Relaxed structures: TaS2

In TaS2, one Ta atom in 8 was replaced by Zr or Hf. All runs used one cell of 24 atoms, in which the atoms and the lattice relaxed.

Zr substituting for Ta in TaS2 (P63/mmc), 1 in 8, relaxed in r2SCAN+D3(BJ):
{"group": "P-6m2", "cell": {"a": 6.7, "c": 12.111}, "sites": [["S", "2h", "1/3", "2/3", 0.3764], ["S", "2i", "2/3", "1/3", 0.123], ["S", "6n", 0.1704, 0.3408, 0.1313], ["S", "6n", 0.3304, 0.1652, 0.3715], ["Ta", "1b", 0, 0, 0.5], ["Ta", "3j", 0.0173, 0.5086, 0], ["Ta", "3k", 0.5058, 0.0116, 0.5], ["Zr", "1a", 0, 0, 0]]}

Zr substituting for Ta in TaS2 (P63/mmc), 1 in 8, relaxed in rVV10:
{"group": "P-6m2", "cell": {"a": 6.78, "c": 12.144}, "sites": [["S", "2h", "1/3", "2/3", 0.374], ["S", "2i", "2/3", "1/3", 0.1252], ["S", "6n", 0.1705, 0.3411, 0.1327], ["S", "6n", 0.3313, 0.1656, 0.3701], ["Ta", "1b", 0, 0, 0.5], ["Ta", "3j", 0.0144, 0.5072, 0], ["Ta", "3k", 0.5043, 0.0086, 0.5], ["Zr", "1a", 0, 0, 0]]}

Zr substituting for Ta in TaS2 (P63/mmc), 1 in 8, relaxed in HSE06+D3(BJ):
{"group": "P-6m2", "cell": {"a": 6.616, "c": 11.619}, "sites": [["S", "2h", "1/3", "2/3", 0.3721], ["S", "2i", "2/3", "1/3", 0.1279], ["S", "6n", 0.1702, 0.3404, 0.1368], ["S", "6n", 0.3293, 0.1646, 0.3659], ["Ta", "1b", 0, 0, 0.5], ["Ta", "3j", 0.0173, 0.5086, 0], ["Ta", "3k", 0.5066, 0.0131, 0.5], ["Zr", "1a", 0, 0, 0]]}

Hf substituting for Ta in TaS2 (P63/mmc), 1 in 8, relaxed in r2SCAN+D3(BJ):
{"group": "P-6m2", "cell": {"a": 6.691, "c": 12.12}, "sites": [["Hf", "1a", 0, 0, 0], ["S", "2h", "1/3", "2/3", 0.376], ["S", "2i", "2/3", "1/3", 0.1231], ["S", "6n", 0.169, 0.3381, 0.1308], ["S", "6n", 0.3305, 0.1653, 0.3716], ["Ta", "1b", 0, 0, 0.5], ["Ta", "3j", 0.0168, 0.5084, 0], ["Ta", "3k", 0.5054, 0.0107, 0.5]]}

Hf substituting for Ta in TaS2 (P63/mmc), 1 in 8, relaxed in rVV10:
{"group": "P-6m2", "cell": {"a": 6.769, "c": 12.154}, "sites": [["Hf", "1a", 0, 0, 0], ["S", "2h", "1/3", "2/3", 0.3717], ["S", "2i", "2/3", "1/3", 0.1252], ["S", "6n", 0.1693, 0.3385, 0.1323], ["S", "6n", 0.333, 0.1665, 0.3706], ["Ta", "1b", 0, 0, 0.5], ["Ta", "3j", 0.0143, 0.5071, 0], ["Ta", "3k", 0.501, 0.002, 0.5]]}

Hf substituting for Ta in TaS2 (P63/mmc), 1 in 8, relaxed in HSE06+D3(BJ):
{"group": "P-6m2", "cell": {"a": 6.61, "c": 11.631}, "sites": [["Hf", "1a", 0, 0, 0], ["S", "2h", "1/3", "2/3", 0.3721], ["S", "2i", "2/3", "1/3", 0.128], ["S", "6n", 0.1693, 0.3386, 0.1364], ["S", "6n", 0.3293, 0.1646, 0.366], ["Ta", "1b", 0, 0, 0.5], ["Ta", "3j", 0.0168, 0.5084, 0], ["Ta", "3k", 0.5066, 0.0131, 0.5]]}
